Relaxed structures: Pt3Al

In Pt3Al, one Al atom in 8 was replaced by V or W. All runs used one cell of 32 atoms, in which the atoms and the lattice relaxed.

V substituting for Al in Pt3Al (I4/mcm), 1 in 8, relaxed in r2SCAN:
{"group": "I-4m2", "cell": {"a": 7.764, "c": 15.638}, "sites": [["Al", "2a", 0, 0, 0], ["Al", "2c", 0, 0.5, 0.25], ["Al", "2d", 0, 0.5, 0.75], ["Al", "4e", 0, 0, 0.2489], ["Al", "4f", 0, 0.5, 0.5004], ["Pt", "8g", 0.2468, 0.2468, 0.5], ["Pt", "8h", 0.249, 0.251, 0.75], ["Pt", "8i", 0, 0.2218, 0.3753], ["Pt", "8i", 0, 0.2225, 0.8764], ["Pt", "8i", 0, 0.2741, 0.6239], ["Pt", "8i", 0, 0.278, 0.1253], ["V", "2b", 0, 0, 0.5]]}

V substituting for Al in Pt3Al (I4/mcm), 1 in 8, relaxed in PBEsol:
{"group": "I-4m2", "cell": {"a": 7.738, "c": 15.526}, "sites": [["Al", "2a", 0, 0, 0], ["Al", "2c", 0, 0.5, 0.25], ["Al", "2d", 0, 0.5, 0.75], ["Al", "4e", 0, 0, 0.2488], ["Al", "4f", 0, 0.5, 0.5002], ["Pt", "8g", 0.2468, 0.2468, 0.5], ["Pt", "8h", 0.249, 0.251, 0.75], ["Pt", "8i", 0, 0.2326, 0.3758], ["Pt", "8i", 0, 0.2344, 0.8763], ["Pt", "8i", 0, 0.2621, 0.6236], ["Pt", "8i", 0, 0.2665, 0.1253], ["V", "2b", 0, 0, 0.5]]}

V substituting for Al in Pt3Al (I4/mcm), 1 in 8, relaxed in HSE06:
{"group": "I-4m2", "cell": {"a": 7.746, "c": 15.579}, "sites": [["Al", "2a", 0, 0, 0], ["Al", "2c", 0, 0.5, 0.25], ["Al", "2d", 0, 0.5, 0.75], ["Al", "4e", 0, 0, 0.2488], ["Al", "4f", 0, 0.5, 0.5006], ["Pt", "8g", 0.2462, 0.2462, 0.5], ["Pt", "8h", 0.2495, 0.2505, 0.75], ["Pt", "8i", 0, 0.2209, 0.3756], ["Pt", "8i", 0, 0.2225, 0.8764], ["Pt", "8i", 0, 0.2747, 0.6243], ["Pt", "8i", 0, 0.2782, 0.125], ["V", "2b", 0, 0, 0.5]]}

W substituting for Al in Pt3Al (I4/mcm), 1 in 8, relaxed in r2SCAN:
{"group": "I-4m2", "cell": {"a": 7.789, "c": 15.624}, "sites": [["Al", "2a", 0, 0, 0], ["Al", "2c", 0, 0.5, 0.25], ["Al", "2d", 0, 0.5, 0.75], ["Al", "4e", 0, 0, 0.2477], ["Al", "4f", 0, 0.5, 0.5], ["Pt", "8g", 0.2476, 0.2476, 0.5], ["Pt", "8h", 0.2473, 0.2526, 0.75], ["Pt", "8i", 0, 0.2297, 0.8767], ["Pt", "8i", 0, 0.2302, 0.3744], ["Pt", "8i", 0, 0.2661, 0.6232], ["Pt", "8i", 0, 0.2706, 0.1261], ["W", "2b", 0, 0, 0.5]]}

W substituting for Al in Pt3Al (I4/mcm), 1 in 8, relaxed in PBEsol:
{"group": "I-4m2", "cell": {"a": 7.761, "c": 15.54}, "sites": [["Al", "2a", 0, 0, 0], ["Al", "2c", 0, 0.5, 0.25], ["Al", "2d", 0, 0.5, 0.75], ["Al", "4e", 0, 0, 0.2478], ["Al", "4f", 0, 0.5, 0], ["Pt", "8g", 0.2477, 0.2477, 0.5], ["Pt", "8h", 0.2483, 0.2517, 0.75], ["Pt", "8i", 0, 0.239, 0.3751], ["Pt", "8i", 0, 0.2399, 0.8761], ["Pt", "8i", 0, 0.2567, 0.6234], ["Pt", "8i", 0, 0.2607, 0.1256], ["W", "2b", 0, 0, 0.5]]}

W substituting for Al in Pt3Al (I4/mcm), 1 in 8, relaxed in HSE06:
{"group": "I-4m2", "cell": {"a": 7.768, "c": 15.584}, "sites": [["Al", "2a", 0, 0, 0], ["Al", "2c", 0, 0.5, 0.25], ["Al", "2d", 0, 0.5, 0.75], ["Al", "4e", 0, 0, 0.2477], ["Al", "4f", 0, 0.5, 0.5001], ["Pt", "8g", 0.2474, 0.2474, 0.5], ["Pt", "8h", 0.2474, 0.2526, 0.75], ["Pt", "8i", 0, 0.2292, 0.8768], ["Pt", "8i", 0, 0.2295, 0.3746], ["Pt", "8i", 0, 0.2667, 0.6232], ["Pt", "8i", 0, 0.2711, 0.1261], ["W", "2b", 0, 0, 0.5]]}
